Relaxed structures: VTiCN

The amount of Sn in VTiCN was varied, by putting it in place of one Ti atom in cells of 28 and 16 atoms. In each cell the atoms and the lattice relaxed.

Sn substituting for Ti in VTiCN (R3m), 14.3% Sn, relaxed in r2SCAN (VASP):
{"group": "R3", "cell": {"a": 7.908, "c": 14.765}, "sites": [["C", "3a", 0, 0, 0.5388], ["C", "9b", 0.0455, 0.2379, 0.2036], ["C", "9b", 0.139, 0.7159, 0.5407], ["N", "3a", 0, 0, 0.0338], ["N", "9b", 0.0488, 0.2408, 0.6992], ["N", "9b", 0.1426, 0.7125, 0.0345], ["Sn", "3a", 0, 0, 0.7876], ["Ti", "9b", 0.0499, 0.2347, 0.4539], ["Ti", "9b", 0.1464, 0.7113, 0.7878], ["V", "3a", 0, 0, 0.283], ["V", "9b", 0.0598, 0.252, 0.9524], ["V", "9b", 0.1464, 0.7246, 0.2803]]}

Sn substituting for Ti in VTiCN (R3m), 14.3% Sn, relaxed in PBEsol (VASP):
{"group": "R3", "cell": {"a": 7.85, "c": 14.661}, "sites": [["C", "3a", 0, 0, 0.539], ["C", "9b", 0.0452, 0.2376, 0.2036], ["C", "9b", 0.1387, 0.7166, 0.5409], ["N", "3a", 0, 0, 0.0332], ["N", "9b", 0.0498, 0.2417, 0.6985], ["N", "9b", 0.1422, 0.7118, 0.0345], ["Sn", "3a", 0, 0, 0.7882], ["Ti", "9b", 0.0488, 0.2342, 0.4532], ["Ti", "9b", 0.1459, 0.711, 0.7873], ["V", "3a", 0, 0, 0.2834], ["V", "9b", 0.0596, 0.251, 0.9531], ["V", "9b", 0.1455, 0.7244, 0.2809]]}

Sn substituting for Ti in VTiCN (R3m), 25% Sn, relaxed in r2SCAN (VASP):
16
Lattice="0 5.1969 3.0004 -0.0036 -0.0033 -5.9951 -4.9735 1.7351 2.9955" pbc="T T T"
C -1.196 1.75 -2.956
Ti -2.414 3.458 -2.97
Ti -2.472 0.876 -1.471
N -3.76 2.608 -1.498
C -1.196 4.3 -1.484
Sn -2.506 6.051 -1.46
V -0.033 2.577 -1.443
V -0.054 0.072 -0.008
C -1.228 1.746 -0.004
Ti -2.472 3.451 0.015
N -3.79 5.188 0.034
V -0.085 5.206 0.004
V -0.054 2.586 1.443
N -3.791 2.617 1.513
C -1.217 4.338 1.507
N -3.791 5.193 3.001

Sn substituting for Ti in VTiCN (R3m), 25% Sn, relaxed in PBEsol (VASP):
16
Lattice="0 5.1559 2.9768 -0.0034 -0.002 -5.9501 -4.9435 1.7209 2.9728" pbc="T T T"
Ti -2.427 3.434 -2.952
C -1.185 1.74 -2.931
Ti -2.459 0.87 -1.464
N -3.74 2.586 -1.483
C -1.185 4.262 -1.475
Sn -2.474 6.008 -1.457
V -0.029 2.566 -1.45
V -0.051 0.045 -0.003
C -1.205 1.737 -0.012
Ti -2.459 3.427 0.012
N -3.781 5.149 0.031
V -0.067 5.162 0.008
N -3.775 2.598 1.5
V -0.051 2.575 1.458
C -1.214 4.303 1.497
N -3.775 5.152 2.975
